Relaxed structures: PbCdSSe

In PbCdSSe, every Pb atom was replaced by Mg, Sn or Hg. Each began in the structure of PbCdSSe, and the atoms and the lattice relaxed within its symmetry.

PbCdSSe (R3m), unstable to distortion according to a learned potential, relaxed in PBEsol (VASP):
{"group": "R3m", "cell": {"a": 4.187, "c": 24.234}, "sites": [["Cd", "3a", 0, 0, 0.4981], ["Pb", "3a", 0, 0, 0.0059], ["S", "3a", 0, 0, 0.1354], ["Se", "3a", 0, 0, 0.6107]]}

SnCdSSe (R3m), unstable to distortion according to a learned potential, relaxed in PBEsol (VASP):
{"group": "R3m", "cell": {"a": 4.109, "c": 24.64}, "sites": [["Cd", "3a", 0, 0, 0.4986], ["S", "3a", 0, 0, 0.1354], ["Se", "3a", 0, 0, 0.6112], ["Sn", "3a", 0, 0, 0.0048]]}

HgCdSSe (R3m), relaxed in PBEsol (VASP):
{"group": "R3m", "cell": {"a": 4.234, "c": 20.755}, "sites": [["Cd", "3a", 0, 0, 0.5041], ["Hg", "3a", 0, 0, 0.9959], ["S", "3a", 0, 0, 0.8734], ["Se", "3a", 0, 0, 0.3766]]}

HgCdSSe (R3m), held on the lattice of PbCdSSe, relaxed in PBEsol (VASP):
{"group": "R3m", "cell": {"a": 4.187, "c": 24.233}, "sites": [["Cd", "3a", 0, 0, 0.5068], ["Hg", "3a", 0, 0, 0.9955], ["S", "3a", 0, 0, 0.8744], ["Se", "3a", 0, 0, 0.3733]]}
